Relaxed structures: BaRhCu2

In BaRhCu2, one Ba atom in 8 was replaced by Sr or Cs. All runs used one cell of 32 atoms, in which the atoms and the lattice relaxed.

BaRhCu2 (R3m), relaxed in r2SCAN+D3(BJ)-ATM:
{"group": "R3m", "cell": {"a": 4.302, "c": 16.069}, "sites": [["Ba", "3a", 0, 0, 0.0009], ["Cu", "3a", 0, 0, 0.5033], ["Cu", "3a", 0, 0, 0.8176], ["Rh", "3a", 0, 0, 0.1833]]}

BaRhCu2 (R3m), relaxed in HSE06:
{"group": "R3m", "cell": {"a": 4.37, "c": 16.004}, "sites": [["Ba", "3a", 0, 0, 0.0012], ["Cu", "3a", 0, 0, 0.504], ["Cu", "3a", 0, 0, 0.8164], ["Rh", "3a", 0, 0, 0.1835]]}

Sr substituting for Ba in BaRhCu2 (R3m), 1 in 8, relaxed in r2SCAN:
{"group": "R3m", "cell": {"a": 8.62, "c": 32.2}, "sites": [["Ba", "3a", 0, 0, 0.9993], ["Ba", "9b", 0.1667, 0.3334, 0.8326], ["Ba", "9b", 0.1668, 0.3336, 0.3331], ["Cu", "3a", 0, 0, 0.0906], ["Cu", "3a", 0, 0, 0.2486], ["Cu", "3a", 0, 0, 0.5901], ["Cu", "3a", 0, 0, 0.7478], ["Cu", "9b", 0.0007, 0.5004, 0.2473], ["Cu", "9b", 0.0013, 0.5006, 0.092], ["Cu", "9b", 0.1668, 0.3336, 0.9242], ["Cu", "9b", 0.167, 0.334, 0.0827], ["Rh", "3a", 0, 0, 0.4103], ["Rh", "3a", 0, 0, 0.9088], ["Rh", "9b", 0.0003, 0.5002, 0.4081], ["Rh", "9b", 0.1669, 0.3337, 0.2412], ["Sr", "3a", 0, 0, 0.5008]]}

Sr substituting for Ba in BaRhCu2 (R3m), 1 in 8, relaxed in PBEsol:
{"group": "R3m", "cell": {"a": 8.56, "c": 31.701}, "sites": [["Ba", "3a", 0, 0, 0.0006], ["Ba", "9b", 0, 0.5, 0.5007], ["Ba", "9b", 0.0002, 0.5001, 0.0003], ["Cu", "3a", 0, 0, 0.2519], ["Cu", "3a", 0, 0, 0.4094], ["Cu", "3a", 0, 0, 0.7511], ["Cu", "3a", 0, 0, 0.9088], ["Cu", "9b", 0.0002, 0.5001, 0.4086], ["Cu", "9b", 0.0006, 0.5003, 0.2505], ["Cu", "9b", 0.167, 0.334, 0.0859], ["Cu", "9b", 0.1672, 0.3344, 0.241], ["Rh", "3a", 0, 0, 0.0919], ["Rh", "3a", 0, 0, 0.591], ["Rh", "9b", 0.0002, 0.5001, 0.0927], ["Rh", "9b", 0.1668, 0.3335, 0.9258], ["Sr", "3a", 0, 0, 0.4995]]}

Sr substituting for Ba in BaRhCu2 (R3m), 1 in 8, relaxed in r2SCAN+D3(BJ)-ATM:
{"group": "R3m", "cell": {"a": 8.59, "c": 31.972}, "sites": [["Ba", "3a", 0, 0, 0.9993], ["Ba", "9b", 0.1667, 0.3334, 0.8326], ["Ba", "9b", 0.1668, 0.3336, 0.3331], ["Cu", "3a", 0, 0, 0.0909], ["Cu", "3a", 0, 0, 0.2487], ["Cu", "3a", 0, 0, 0.5904], ["Cu", "3a", 0, 0, 0.7479], ["Cu", "9b", 0.0008, 0.5004, 0.2472], ["Cu", "9b", 0.0012, 0.5006, 0.0924], ["Cu", "9b", 0.1668, 0.3336, 0.9245], ["Cu", "9b", 0.167, 0.334, 0.0828], ["Rh", "3a", 0, 0, 0.4099], ["Rh", "3a", 0, 0, 0.9085], ["Rh", "9b", 0.0003, 0.5001, 0.4078], ["Rh", "9b", 0.1669, 0.3337, 0.2408], ["Sr", "3a", 0, 0, 0.5007]]}

Sr substituting for Ba in BaRhCu2 (R3m), 1 in 8, relaxed in HSE06:
{"group": "R3m", "cell": {"a": 8.724, "c": 31.845}, "sites": [["Ba", "3a", 0, 0, 0.4991], ["Ba", "9b", 0.1667, 0.3334, 0.3325], ["Ba", "9b", 0.1669, 0.3337, 0.833], ["Cu", "3a", 0, 0, 0.091], ["Cu", "3a", 0, 0, 0.2477], ["Cu", "3a", 0, 0, 0.5914], ["Cu", "3a", 0, 0, 0.7485], ["Cu", "9b", 0.0007, 0.5003, 0.747], ["Cu", "9b", 0.0018, 0.5009, 0.5929], ["Cu", "9b", 0.1667, 0.3335, 0.4251], ["Cu", "9b", 0.1671, 0.3341, 0.5825], ["Rh", "3a", 0, 0, 0.4083], ["Rh", "3a", 0, 0, 0.909], ["Rh", "9b", 0.0005, 0.5003, 0.9076], ["Rh", "9b", 0.1668, 0.3336, 0.7408], ["Sr", "3a", 0, 0, 0.0006]]}

Cs substituting for Ba in BaRhCu2 (R3m), 1 in 8, relaxed in r2SCAN:
{"group": "R3m", "cell": {"a": 8.624, "c": 32.839}, "sites": [["Ba", "3a", 0, 0, 0.5001], ["Ba", "9b", 0.1667, 0.3334, 0.8327], ["Ba", "9b", 0.1667, 0.3335, 0.3335], ["Cs", "3a", 0, 0, 0.9972], ["Cu", "3a", 0, 0, 0.0904], ["Cu", "3a", 0, 0, 0.2501], ["Cu", "3a", 0, 0, 0.5913], ["Cu", "3a", 0, 0, 0.7492], ["Cu", "9b", 0.0011, 0.5006, 0.0912], ["Cu", "9b", 0.0012, 0.5006, 0.5889], ["Cu", "9b", 0.1667, 0.3335, 0.5789], ["Cu", "9b", 0.1669, 0.3338, 0.0835], ["Rh", "3a", 0, 0, 0.4087], ["Rh", "3a", 0, 0, 0.9018], ["Rh", "9b", 0.0018, 0.5009, 0.4114], ["Rh", "9b", 0.1667, 0.3334, 0.2435]]}

Cs substituting for Ba in BaRhCu2 (R3m), 1 in 8, relaxed in PBEsol:
{"group": "R3m", "cell": {"a": 8.564, "c": 32.295}, "sites": [["Ba", "3a", 0, 0, 0.5], ["Ba", "9b", 0.0003, 0.5001, 0.9998], ["Ba", "9b", 0.0005, 0.5003, 0.5006], ["Cs", "3a", 0, 0, 0.0028], ["Cu", "3a", 0, 0, 0.2505], ["Cu", "3a", 0, 0, 0.4084], ["Cu", "3a", 0, 0, 0.7497], ["Cu", "3a", 0, 0, 0.9094], ["Cu", "9b", 0, 0.5, 0.7543], ["Cu", "9b", 0.0004, 0.5002, 0.2498], ["Cu", "9b", 0.1672, 0.3344, 0.2416], ["Cu", "9b", 0.1674, 0.3348, 0.7438], ["Rh", "3a", 0, 0, 0.0982], ["Rh", "3a", 0, 0, 0.5919], ["Rh", "9b", 0.1667, 0.3335, 0.4239], ["Rh", "9b", 0.1676, 0.3352, 0.9227]]}

Cs substituting for Ba in BaRhCu2 (R3m), 1 in 8, relaxed in r2SCAN+D3(BJ)-ATM:
{"group": "R3m", "cell": {"a": 8.594, "c": 32.606}, "sites": [["Ba", "3a", 0, 0, 0.4999], ["Ba", "9b", 0.0003, 0.5001, 0.9998], ["Ba", "9b", 0.0005, 0.5003, 0.5006], ["Cs", "3a", 0, 0, 0.0028], ["Cu", "3a", 0, 0, 0.2508], ["Cu", "3a", 0, 0, 0.4085], ["Cu", "3a", 0, 0, 0.75], ["Cu", "3a", 0, 0, 0.9094], ["Cu", "9b", 0.0001, 0.5001, 0.7544], ["Cu", "9b", 0.0005, 0.5002, 0.2498], ["Cu", "9b", 0.1672, 0.3344, 0.2418], ["Cu", "9b", 0.1673, 0.3346, 0.7441], ["Rh", "3a", 0, 0, 0.0984], ["Rh", "3a", 0, 0, 0.5916], ["Rh", "9b", 0.1667, 0.3334, 0.4235], ["Rh", "9b", 0.1676, 0.3352, 0.9223]]}

Cs substituting for Ba in BaRhCu2 (R3m), 1 in 8, relaxed in HSE06:
{"group": "R3m", "cell": {"a": 8.725, "c": 32.54}, "sites": [["Ba", "3a", 0, 0, 0.0002], ["Ba", "9b", 0.0002, 0.5001, 0.5], ["Ba", "9b", 0.001, 0.5005, 0.9991], ["Cs", "3a", 0, 0, 0.4968], ["Cu", "3a", 0, 0, 0.0925], ["Cu", "3a", 0, 0, 0.249], ["Cu", "3a", 0, 0, 0.5911], ["Cu", "3a", 0, 0, 0.75], ["Cu", "9b", 0.0013, 0.5006, 0.0898], ["Cu", "9b", 0.0015, 0.5007, 0.5922], ["Cu", "9b", 0.1667, 0.3335, 0.0786], ["Cu", "9b", 0.167, 0.334, 0.5833], ["Rh", "3a", 0, 0, 0.4001], ["Rh", "3a", 0, 0, 0.9082], ["Rh", "9b", 0.0023, 0.5012, 0.9112], ["Rh", "9b", 0.1667, 0.3335, 0.7431]]}
